Relaxed structures: Hf5Ti3C8

One point defect at a time was put into Hf5Ti3C8: C vacancy (site 7 of 8); Ti vacancy (site 1 of 3); Ti-on-Hf antisite (site 3 of 5). The perfect cell has 48 atoms. Its lattice was held, and the atoms relaxed.

Hf5Ti3C8 (P1), relaxed in r2SCAN:
48
Lattice="4.8129 2.7787 -0.0008 0.0005 5.5566 -0.0004 -0.0029 -1.8538 20.8695" pbc="T T T"
C 1.604 0.926 1.128
C 0 3.704 1.128
C 3.209 3.704 1.128
Hf 0 1.852 2.472
Hf 3.208 1.852 2.472
Hf 1.604 4.63 2.472
C -0.001 0 3.831
C 1.604 2.778 3.831
C 3.208 5.556 3.83
Hf 1.604 0.926 5.183
Hf 0 3.704 5.183
Hf 3.208 3.704 5.183
C -0.001 1.852 6.539
C 3.208 1.852 6.538
C 1.604 4.63 6.538
Hf -0.001 0 7.895
Hf 1.603 2.778 7.895
Hf 3.208 5.557 7.894
C 1.603 0.926 9.247
C -0.001 3.704 9.247
C 3.208 3.704 9.246
Hf -0.001 1.852 10.605
Hf 3.207 1.852 10.605
Hf 1.603 4.63 10.605
C -0.001 -0.001 11.949
C 1.603 2.778 11.948
C 3.207 5.556 11.948
Ti 1.603 0.926 13.18
Ti -0.001 3.704 13.18
Ti 3.207 3.704 13.179
C -0.002 1.851 14.397
C 3.207 1.852 14.397
C 1.603 4.63 14.397
Ti -0.002 -0.001 15.617
Ti 1.602 2.777 15.617
Ti 3.207 5.556 15.617
C 1.602 0.925 16.845
C -0.002 3.703 16.845
C 3.207 3.703 16.844
Hf -0.002 1.851 18.192
Hf 3.206 1.851 18.191
Hf 1.602 4.629 18.191
C -0.003 -0.002 19.541
C 1.602 2.777 19.541
C 3.206 5.555 19.54
Ti 1.602 0.924 20.766
Ti -0.002 3.702 20.766
Ti 3.206 3.703 20.766

Hf5Ti3C8 (P1), relaxed in PBEsol:
48
Lattice="4.7797 2.7595 -0.0003 0 5.5191 -0.0002 -0.001 -1.8403 20.6897" pbc="T T T"
C 1.593 0.919 1.108
C 0 3.679 1.108
C 3.186 3.679 1.107
Hf 0 1.839 2.444
Hf 3.186 1.839 2.444
Hf 1.593 4.599 2.444
C 0 0 3.794
C 1.593 2.759 3.793
C 3.186 5.519 3.793
Hf 1.593 0.92 5.137
Hf 0 3.679 5.137
Hf 3.186 3.679 5.137
C 0 1.84 6.483
C 3.186 1.84 6.483
C 1.593 4.599 6.483
Hf 0 0 7.831
Hf 1.593 2.76 7.831
Hf 3.186 5.519 7.83
C 1.593 0.92 9.173
C 0 3.679 9.173
C 3.186 3.679 9.173
Hf 0 1.84 10.523
Hf 3.186 1.84 10.522
Hf 1.593 4.6 10.522
C -0.001 0 11.859
C 1.593 2.76 11.859
C 3.186 5.519 11.859
Ti 1.593 0.92 13.073
Ti -0.001 3.68 13.073
Ti 3.186 3.68 13.073
C -0.001 1.84 14.276
C 3.186 1.839 14.276
C 1.592 4.599 14.276
Ti -0.001 0 15.482
Ti 1.592 2.759 15.481
Ti 3.186 5.519 15.481
C 1.592 0.919 16.691
C -0.001 3.679 16.691
C 3.186 3.679 16.691
Hf -0.001 1.839 18.031
Hf 3.185 1.839 18.031
Hf 1.592 4.598 18.031
C -0.001 -0.001 19.374
C 1.592 2.759 19.374
C 3.185 5.518 19.373
Ti 1.592 0.919 20.582
Ti -0.001 3.678 20.582
Ti 3.185 3.678 20.582

A neutral C vacancy (site 7 of 8) in Hf5Ti3C8 (P1), 48-atom cell, relaxed in r2SCAN:
47
Lattice="4.8129 2.7787 -0.0008 0.0005 5.5566 -0.0004 -0.0029 -1.8538 20.8695" pbc="T T T"
C 1.607 0.928 1.124
C 0 3.7 1.124
C 3.205 3.706 1.124
Hf 0 1.85 2.49
Hf 3.21 1.852 2.49
Hf 1.603 4.631 2.49
C -0.001 0 3.83
C 1.604 2.778 3.832
C 3.208 5.556 3.832
Hf 1.604 0.926 5.187
Hf 0 3.704 5.187
Hf 3.208 3.704 5.186
C -0.001 1.852 6.537
C 3.207 1.852 6.536
C 1.604 4.63 6.536
Hf -0.001 0.001 7.886
Hf 1.604 2.778 7.886
Hf 3.207 5.556 7.886
C 1.603 0.926 9.241
C -0.001 3.703 9.246
C 3.207 3.705 9.24
Hf -0.001 1.855 10.582
Hf 3.21 1.851 10.582
Hf 1.601 4.629 10.582
C -0.001 0.008 11.952
C 1.611 2.774 11.951
C 3.2 5.552 11.951
Ti 1.603 0.926 13.114
Ti 3.207 3.704 13.113
Ti -0.001 3.704 13.191
C 3.216 1.846 14.431
C -0.002 1.862 14.431
C 1.594 4.625 14.431
Ti -0.002 0.15 15.557
Ti 1.734 2.701 15.557
Ti 3.076 5.48 15.556
C 1.602 0.925 16.852
C 3.206 3.703 16.852
Hf -0.002 1.785 18.257
Hf 3.149 1.884 18.257
Hf 1.659 4.662 18.257
C -0.003 0.004 19.519
C 1.607 2.774 19.518
C 3.201 5.552 19.518
Ti 1.601 0.924 20.817
Ti -0.002 3.702 20.781
Ti 3.206 3.702 20.817

A neutral C vacancy (site 7 of 8) in Hf5Ti3C8 (P1), 48-atom cell, relaxed in PBEsol:
47
Lattice="4.7797 2.7595 -0.0003 0 5.5191 -0.0002 -0.001 -1.8403 20.6897" pbc="T T T"
C 1.596 0.921 1.106
C 0 3.676 1.106
C 3.183 3.681 1.106
Hf 0 1.838 2.461
Hf 3.188 1.84 2.46
Hf 1.591 4.6 2.46
C 0 0 3.795
C 1.593 2.759 3.796
C 3.186 5.518 3.796
Hf 1.593 0.92 5.14
Hf 0 3.679 5.14
Hf 3.186 3.679 5.14
C 0 1.84 6.481
C 3.185 1.84 6.481
C 1.594 4.599 6.481
Hf 0 0.001 7.822
Hf 1.593 2.759 7.823
Hf 3.186 5.519 7.822
C 1.593 0.92 9.166
C 0 3.679 9.17
C 3.186 3.68 9.166
Hf 0 1.842 10.502
Hf 3.188 1.839 10.501
Hf 1.59 4.598 10.501
C -0.001 0.007 11.859
C 1.599 2.756 11.858
C 3.179 5.516 11.858
Ti 1.592 0.92 13.013
Ti 3.186 3.679 13.013
Ti -0.001 3.679 13.08
C -0.001 1.849 14.304
C 3.194 1.835 14.305
C 1.584 4.594 14.305
Ti -0.001 0.138 15.424
Ti 1.713 2.69 15.425
Ti 3.065 5.449 15.425
C 1.593 0.919 16.701
C 3.185 3.679 16.701
Hf -0.001 1.779 18.092
Hf 3.133 1.869 18.092
Hf 1.644 4.629 18.091
C -0.001 0.008 19.356
C 1.6 2.755 19.355
C 3.178 5.514 19.355
Ti 1.592 0.919 20.629
Ti -0.001 3.679 20.595
Ti 3.186 3.678 20.628

A neutral Ti vacancy (site 1 of 3) in Hf5Ti3C8 (P1), 48-atom cell, relaxed in r2SCAN:
47
Lattice="4.8129 2.7787 -0.0008 0.0005 5.5566 -0.0004 -0.0029 -1.8538 20.8695" pbc="T T T"
C 1.695 0.978 1.152
C 0 3.599 1.153
C 3.117 3.757 1.152
Hf 0 1.827 2.426
Hf 3.23 1.865 2.426
Hf 1.582 4.643 2.425
C -0.001 -0.001 3.779
C 1.604 2.778 3.829
C 3.208 5.556 3.828
Hf 1.617 0.933 5.166
Hf -0.001 3.688 5.167
Hf 3.195 3.712 5.166
C -0.001 1.852 6.523
C 3.207 1.852 6.523
C 1.604 4.63 6.523
Hf -0.001 0 7.881
Hf 1.604 2.778 7.892
Hf 3.207 5.556 7.892
C 1.604 0.926 9.239
C -0.001 3.703 9.241
C 3.207 3.705 9.239
Hf -0.001 1.852 10.606
Hf 3.209 1.851 10.605
Hf 1.602 4.63 10.605
C -0.001 0.003 11.95
C 1.606 2.776 11.951
C 3.204 5.554 11.951
Ti 1.603 0.925 13.181
Ti -0.001 3.703 13.203
Ti 3.207 3.704 13.18
C -0.002 1.853 14.411
C 3.208 1.851 14.41
C 1.602 4.629 14.41
Ti -0.002 0.029 15.64
Ti 1.629 2.762 15.64
Ti 3.181 5.541 15.64
C 1.602 0.925 16.842
C 3.207 3.704 16.842
C -0.002 3.703 16.899
Hf 3.233 1.836 18.247
Hf -0.002 1.882 18.247
Hf 1.576 4.614 18.247
C -0.002 0.103 19.51
C 1.693 2.725 19.509
C 3.116 5.503 19.509
Ti 1.602 0.925 20.767
Ti 3.206 3.703 20.766

A neutral Ti vacancy (site 1 of 3) in Hf5Ti3C8 (P1), 48-atom cell, relaxed in PBEsol:
47
Lattice="4.7797 2.7595 -0.0003 0 5.5191 -0.0002 -0.001 -1.8403 20.6897" pbc="T T T"
C 1.672 0.965 1.121
C 0 3.589 1.121
C 3.108 3.725 1.121
Hf 0 1.818 2.402
Hf 3.205 1.85 2.402
Hf 1.574 4.61 2.402
C 0 0 3.741
C 1.593 2.759 3.784
C 3.186 5.519 3.783
Hf 1.604 0.926 5.121
Hf 0 3.666 5.121
Hf 3.175 3.686 5.121
C 0 1.84 6.466
C 3.186 1.839 6.466
C 1.593 4.599 6.466
Hf 0 0 7.818
Hf 1.593 2.759 7.827
Hf 3.186 5.519 7.827
C 1.593 0.92 9.166
C 0 3.678 9.167
C 3.185 3.679 9.166
Hf -0.001 1.84 10.522
Hf 3.187 1.839 10.522
Hf 1.592 4.599 10.522
C -0.001 0.003 11.862
C 1.595 2.758 11.863
C 3.183 5.517 11.862
Ti 1.593 0.92 13.075
Ti -0.001 3.679 13.092
Ti 3.185 3.679 13.074
C -0.001 1.841 14.292
C 3.187 1.839 14.292
C 1.591 4.598 14.292
Ti -0.001 0.025 15.502
Ti 1.614 2.746 15.502
Ti 3.164 5.506 15.502
C 1.593 0.919 16.699
C -0.001 3.679 16.746
C 3.186 3.679 16.699
Hf 3.208 1.826 18.08
Hf -0.001 1.866 18.08
Hf 1.57 4.586 18.08
C -0.001 0.091 19.354
C 1.671 2.714 19.354
C 3.107 5.473 19.354
Ti 1.592 0.919 20.582
Ti 3.185 3.679 20.582

A neutral Ti-on-Hf antisite (site 3 of 5) in Hf5Ti3C8 (P1), 48-atom cell, relaxed in r2SCAN:
48
Lattice="4.8129 2.7787 -0.0008 0.0005 5.5566 -0.0004 -0.0029 -1.8538 20.8695" pbc="T T T"
C 1.604 0.926 1.144
C 0 3.704 1.144
C 3.209 3.705 1.144
Hf 0 1.852 2.492
Hf 3.208 1.852 2.492
Hf 1.604 4.63 2.492
C -0.001 0 3.854
C 1.604 2.778 3.854
C 3.208 5.557 3.858
Hf 1.606 0.925 5.213
Hf 3.208 3.707 5.213
Hf 4.811 6.482 5.212
C 3.208 1.824 6.572
C 1.628 4.644 6.572
C 4.788 4.645 6.571
Hf -0.001 0 7.895
Hf 1.603 2.778 7.894
Ti 3.208 5.557 7.894
C 1.628 0.911 9.212
C 3.208 3.733 9.212
C 4.787 6.468 9.211
Hf 3.207 1.85 10.575
Hf 1.606 4.632 10.575
Hf 4.809 4.632 10.574
C -0.001 -0.001 11.925
C 1.603 2.778 11.924
C 3.207 5.556 11.92
Ti 1.603 0.926 13.16
Ti -0.001 3.704 13.16
Ti 3.207 3.704 13.159
C -0.002 1.851 14.382
C 3.207 1.851 14.382
C 1.603 4.63 14.382
Ti -0.002 -0.001 15.608
Ti 1.602 2.777 15.608
Ti 3.207 5.556 15.607
C 1.602 0.925 16.84
C -0.002 3.703 16.84
C 3.206 3.703 16.84
Hf -0.002 1.851 18.192
Hf 3.206 1.851 18.192
Hf 1.602 4.629 18.192
C -0.002 -0.002 19.546
C 1.602 2.777 19.546
C 3.206 5.555 19.545
Ti 1.602 0.924 20.776
Ti -0.002 3.702 20.776
Ti 3.206 3.703 20.777

A neutral Ti-on-Hf antisite (site 3 of 5) in Hf5Ti3C8 (P1), 48-atom cell, relaxed in PBEsol:
48
Lattice="4.7797 2.7595 -0.0003 0 5.5191 -0.0002 -0.001 -1.8403 20.6897" pbc="T T T"
C 1.593 0.919 1.124
C 0 3.679 1.124
C 3.186 3.679 1.124
Hf 3.186 1.839 2.465
Hf 1.593 4.599 2.465
Hf 4.779 4.599 2.465
C 0 0 3.818
C 1.593 2.759 3.818
C 3.186 5.519 3.822
Hf 1.594 0.919 5.168
Hf 3.186 3.68 5.168
Hf 4.778 6.438 5.168
C 3.186 1.81 6.519
C 1.619 4.614 6.519
C 4.753 4.614 6.519
Hf 0 0 7.83
Hf 1.593 2.76 7.83
Ti 3.186 5.519 7.83
C 1.62 0.904 9.136
C 3.186 3.71 9.136
C 4.752 6.424 9.136
Hf 3.186 1.839 10.491
Hf 1.594 4.6 10.491
Hf 4.778 4.6 10.491
C -0.001 0 11.834
C 1.593 2.76 11.834
C 3.186 5.519 11.83
Ti 1.593 0.919 13.052
Ti 3.186 3.68 13.052
Ti 4.778 6.439 13.052
C -0.001 1.84 14.26
C 3.186 1.839 14.26
C 1.593 4.599 14.26
Ti -0.001 0 15.472
Ti 1.592 2.759 15.471
Ti 3.186 5.519 15.471
C 1.592 0.919 16.687
C -0.001 3.679 16.687
C 3.186 3.679 16.687
Hf -0.001 1.839 18.031
Hf 3.185 1.839 18.031
Hf 1.592 4.598 18.031
C -0.001 -0.001 19.379
C 1.592 2.759 19.379
C 3.185 5.518 19.379
Ti 1.592 0.919 20.592
Ti -0.001 3.678 20.592
Ti 3.185 3.678 20.593
